Crystal record: CuAlGaTe4 (P222)

This crystal was modelled from MgGa2Te4 (P-42m) by replacing Mg by Cu, then replacing 50% of the Ga by In in an ordered pattern, then replacing In by Al.

Method
We optimised the atoms and lattice with plane-wave r2SCAN in VASP, keeping the symmetry. We then ran the hybrid HSE06 (VASP) on the result. For comparison we relaxed it with PBEsol (GPAW) and the machine-learned potential SevenNet-0.

Computing times, on virtual CPUs of a shared Intel Xeon server
Method | k-points | One run
r2SCAN (VASP) | 6×6×6 | not given
PBEsol (GPAW) | 6×6×6 | 3.3 min on 2 CPUs
TASK (VASP) | 6×6×6 | not given
LAK (VASP) | 6×6×6 | not given
HSE06 (VASP) | 6×6×6 | not given
SevenNet-0 | n/a | under 1 s on 1 CPU
One run is the wall time to compute the 7-atom cell from scratch, at fixed geometry with those k-points, plus any analysis of its bands, orbitals and charges, which differs between methods. HSE06 (VASP) takes its exact exchange from every second k-point along each axis.

HSE06 tends to make a metal's bands too wide and its moments too large, so a GGA is often nearer to measurement. The density of states is a broadened average over interpolated bands, and can be 20% or more from the value at the Fermi level itself.

Structure
The crystal is orthorhombic (P222). Its primitive cell in JSON:
{"lattice_angstrom": [[0.0, -5.7346, 0.0], [-5.764, 0.0, 0.0], [0.0, 0.0, -6.2873]], "species": ["Cu", "Al", "Ga", "Te", "Te", "Te", "Te"], "fractional": [[0.0, 0.0, 0.0], [0.0, 0.5, 0.5], [0.5, 0.0, 0.5], [0.7397, 0.7384, 0.7649], [0.2603, 0.7384, 0.2351], [0.2603, 0.2616, 0.7649], [0.7397, 0.2616, 0.2351]]}

Properties
Property | r2SCAN | HSE06 | PBEsol | SevenNet-0
Formation energy (eV/atom) | −0.351 | n/a | −0.231 | −0.348
Volume per atom (Å³) | 29.69 | n/a | 28.50 | 30.35
Bulk modulus (GPa) | n/a | n/a | n/a | 31
Density of states at E_F (states/eV per atom) | 0.50 | 0.38 | 0.49 | n/a

It has no band gap in r2SCAN, and the states at the Fermi level are mainly Te p and Cu d. It has none in HSE06 either.

Stability
At 0 K, SevenNet-0 finds no imaginary vibration in a supercell of 56 atoms.